Computed properties of Pb4TiRuTa2O12 (I4/mmm)

Pb4TiRuTa2O12 was derived from Pb2FeTaO6 (P4/mmm; itself made from BaTiO3 by substitution) by replacing 50% of the Fe by Ru in an ordered pattern, then replacing Fe by Ti.

How was it computed?
PBEsol: plane-wave DFT, gave the structure
MACE-MPA-0: machine-learned potential, relaxed for itself

Computing times, on virtual CPUs of a shared Intel Xeon (Granite Rapids) server
Method | k-points | One run
PBEsol | 6×6×6 | 2.6 min on 1 CPU
r2SCAN | 6×6×6 | 1.7 min on 1 CPU
HSE06 | 4×4×4 | 2 min on 8 CPUs
MACE-MPA-0 | n/a | under 1 s on 1 CPU
One run is the wall time to compute the 20-atom cell from scratch, at fixed geometry with those k-points, plus any analysis of its bands, orbitals and charges, which differs between methods.

The density of states is a broadened average over interpolated bands, and can be 20% or more from the value at the Fermi level itself.

Where are the atoms?
Tetragonal, I4/mmm (No. 139), with a = 5.632 Å, c = 15.996 Å
O 4e (0, 0, 0.1268), 4e (0, 0, 0.3734), 8f (1/4, 1/4, 1/4), 8h (0.256, 0.256, 0)
Ru 2a (0, 0, 0)
Ti 2b (0, 0, 1/2)
Ta 4e (0, 0, 0.2484)
Pb 8g (0, 1/2, 0.1105)

What does the calculation predict?
Property | Method and value
Formation energy (eV/atom) | PBEsol gives −2.016
Volume per atom (Å³) | PBEsol gives 12.68, MACE-MPA-0 gives 13.32
Bulk modulus (GPa) | MACE-MPA-0 gives 169
Density of states within 0.4 eV of E_F (states/eV per atom) | PBEsol gives 0.09

It has no band gap in PBEsol, and the states at the Fermi level are mainly Ru d and Ta d.

What is known of its stability?
At 0 K, MACE-MPA-0 finds it unstable, with imaginary vibration at the zone centre (down to 102i cm⁻¹).